Relaxed structures: InGa2P3

In InGa2P3, every P atom was replaced by As or Sb. Each began in the structure of InGa2P3, and the atoms and the lattice relaxed within its symmetry.

InGa2P3 (P63mc), relaxed in r2SCAN (our DFT code):
{"group": "P6_3mc", "cell": {"a": 3.946, "c": 19.612}, "sites": [["Ga", "2b", "1/3", "2/3", 0.3301], ["Ga", "2b", "1/3", "2/3", 0.6702], ["In", "2b", "1/3", "2/3", 0.001], ["P", "2b", "1/3", "2/3", 0.1312], ["P", "2b", "1/3", "2/3", 0.4503], ["P", "2b", "1/3", "2/3", 0.7913]]}

InGa2P3 (P63mc), relaxed in PBEsol (our DFT code):
{"group": "P6_3mc", "cell": {"a": 3.933, "c": 19.535}, "sites": [["Ga", "2b", "1/3", "2/3", 0.33], ["Ga", "2b", "1/3", "2/3", 0.67], ["In", "2b", "1/3", "2/3", 0.0012], ["P", "2b", "1/3", "2/3", 0.1312], ["P", "2b", "1/3", "2/3", 0.4504], ["P", "2b", "1/3", "2/3", 0.7913]]}

InGa2P3 (P63mc), relaxed in N12 (VASP):
{"group": "P6_3mc", "cell": {"a": 3.915, "c": 19.416}, "sites": [["Ga", "2b", "1/3", "2/3", 0.33], ["Ga", "2b", "1/3", "2/3", 0.67], ["In", "2b", "1/3", "2/3", 0.001], ["P", "2b", "1/3", "2/3", 0.1311], ["P", "2b", "1/3", "2/3", 0.4506], ["P", "2b", "1/3", "2/3", 0.7914]]}

InGa2P3 (P63mc), relaxed in LDA (GPAW):
{"group": "P6_3mc", "cell": {"a": 3.917, "c": 19.436}, "sites": [["Ga", "2b", "1/3", "2/3", 0.3303], ["Ga", "2b", "1/3", "2/3", 0.6696], ["In", "2b", "1/3", "2/3", 0.001], ["P", "2b", "1/3", "2/3", 0.1304], ["P", "2b", "1/3", "2/3", 0.4513], ["P", "2b", "1/3", "2/3", 0.7913]]}

InGa2P3 (P63mc), relaxed in r2SCAN+SOC (our DFT code):
{"group": "P6_3mc", "cell": {"a": 3.946, "c": 19.609}, "sites": [["Ga", "2b", "1/3", "2/3", 0.3301], ["Ga", "2b", "1/3", "2/3", 0.6701], ["In", "2b", "1/3", "2/3", 0.001], ["P", "2b", "1/3", "2/3", 0.1312], ["P", "2b", "1/3", "2/3", 0.4503], ["P", "2b", "1/3", "2/3", 0.7913]]}

InGa2As3 (P63mc), relaxed in r2SCAN (our DFT code):
{"group": "P6_3mc", "cell": {"a": 4.096, "c": 20.343}, "sites": [["As", "2b", "1/3", "2/3", 0.1308], ["As", "2b", "1/3", "2/3", 0.4508], ["As", "2b", "1/3", "2/3", 0.7913], ["Ga", "2b", "1/3", "2/3", 0.3303], ["Ga", "2b", "1/3", "2/3", 0.6699], ["In", "2b", "1/3", "2/3", 0.0009]]}

InGa2As3 (P63mc), relaxed in N12 (VASP):
{"group": "P6_3mc", "cell": {"a": 4.083, "c": 20.248}, "sites": [["As", "2b", "1/3", "2/3", 0.1307], ["As", "2b", "1/3", "2/3", 0.4512], ["As", "2b", "1/3", "2/3", 0.7913], ["Ga", "2b", "1/3", "2/3", 0.3304], ["Ga", "2b", "1/3", "2/3", 0.6695], ["In", "2b", "1/3", "2/3", 0.0009]]}

InGa2As3 (P63mc), relaxed in LDA (GPAW):
{"group": "P6_3mc", "cell": {"a": 4.058, "c": 20.136}, "sites": [["As", "2b", "1/3", "2/3", 0.1303], ["As", "2b", "1/3", "2/3", 0.4515], ["As", "2b", "1/3", "2/3", 0.7913], ["Ga", "2b", "1/3", "2/3", 0.3304], ["Ga", "2b", "1/3", "2/3", 0.6695], ["In", "2b", "1/3", "2/3", 0.001]]}

InGa2Sb3 (P63mc), relaxed in r2SCAN (our DFT code):
{"group": "P6_3mc", "cell": {"a": 4.42, "c": 21.971}, "sites": [["Ga", "2b", "1/3", "2/3", 0.3305], ["Ga", "2b", "1/3", "2/3", 0.6694], ["In", "2b", "1/3", "2/3", 0.0011], ["Sb", "2b", "1/3", "2/3", 0.1301], ["Sb", "2b", "1/3", "2/3", 0.4516], ["Sb", "2b", "1/3", "2/3", 0.7912]]}

InGa2Sb3 (P63mc), relaxed in N12 (VASP):
{"group": "P6_3mc", "cell": {"a": 4.411, "c": 21.852}, "sites": [["Ga", "2b", "1/3", "2/3", 0.3301], ["Ga", "2b", "1/3", "2/3", 0.6694], ["In", "2b", "1/3", "2/3", 0.0011], ["Sb", "2b", "1/3", "2/3", 0.1303], ["Sb", "2b", "1/3", "2/3", 0.4517], ["Sb", "2b", "1/3", "2/3", 0.7914]]}

InGa2Sb3 (P63mc), relaxed in LDA (GPAW):
{"group": "P6_3mc", "cell": {"a": 4.353, "c": 21.573}, "sites": [["Ga", "2b", "1/3", "2/3", 0.3302], ["Ga", "2b", "1/3", "2/3", 0.6691], ["In", "2b", "1/3", "2/3", 0.0013], ["Sb", "2b", "1/3", "2/3", 0.1302], ["Sb", "2b", "1/3", "2/3", 0.4519], ["Sb", "2b", "1/3", "2/3", 0.7913]]}

InGa2Sb3 (P63mc), relaxed in r2SCAN+SOC (our DFT code):
{"group": "P6_3mc", "cell": {"a": 4.42, "c": 21.968}, "sites": [["Ga", "2b", "1/3", "2/3", 0.3305], ["Ga", "2b", "1/3", "2/3", 0.6694], ["In", "2b", "1/3", "2/3", 0.0012], ["Sb", "2b", "1/3", "2/3", 0.1301], ["Sb", "2b", "1/3", "2/3", 0.4517], ["Sb", "2b", "1/3", "2/3", 0.7912]]}

InGa2As3 (P63mc), held on the lattice of InGa2P3, relaxed in r2SCAN (our DFT code):
{"group": "P6_3mc", "cell": {"a": 3.946, "c": 19.612}, "sites": [["As", "2b", "1/3", "2/3", 0.1313], ["As", "2b", "1/3", "2/3", 0.45], ["As", "2b", "1/3", "2/3", 0.7912], ["Ga", "2b", "1/3", "2/3", 0.3296], ["Ga", "2b", "1/3", "2/3", 0.6698], ["In", "2b", "1/3", "2/3", 0.002]]}

InGa2As3 (P63mc), held on the lattice of InGa2P3, relaxed in PBEsol (our DFT code):
{"group": "P6_3mc", "cell": {"a": 3.933, "c": 19.535}, "sites": [["As", "2b", "1/3", "2/3", 0.1314], ["As", "2b", "1/3", "2/3", 0.45], ["As", "2b", "1/3", "2/3", 0.7913], ["Ga", "2b", "1/3", "2/3", 0.3295], ["Ga", "2b", "1/3", "2/3", 0.6697], ["In", "2b", "1/3", "2/3", 0.0021]]}

InGa2As3 (P63mc), held on the lattice of InGa2P3, relaxed in N12 (VASP):
{"group": "P6_3mc", "cell": {"a": 3.916, "c": 19.417}, "sites": [["As", "2b", "1/3", "2/3", 0.1313], ["As", "2b", "1/3", "2/3", 0.4503], ["As", "2b", "1/3", "2/3", 0.7913], ["Ga", "2b", "1/3", "2/3", 0.3296], ["Ga", "2b", "1/3", "2/3", 0.6694], ["In", "2b", "1/3", "2/3", 0.002]]}

InGa2As3 (P63mc), held on the lattice of InGa2P3, relaxed in LDA (GPAW):
{"group": "P6_3mc", "cell": {"a": 3.917, "c": 19.437}, "sites": [["As", "2b", "1/3", "2/3", 0.1307], ["As", "2b", "1/3", "2/3", 0.4509], ["As", "2b", "1/3", "2/3", 0.7913], ["Ga", "2b", "1/3", "2/3", 0.3298], ["Ga", "2b", "1/3", "2/3", 0.6694], ["In", "2b", "1/3", "2/3", 0.0019]]}
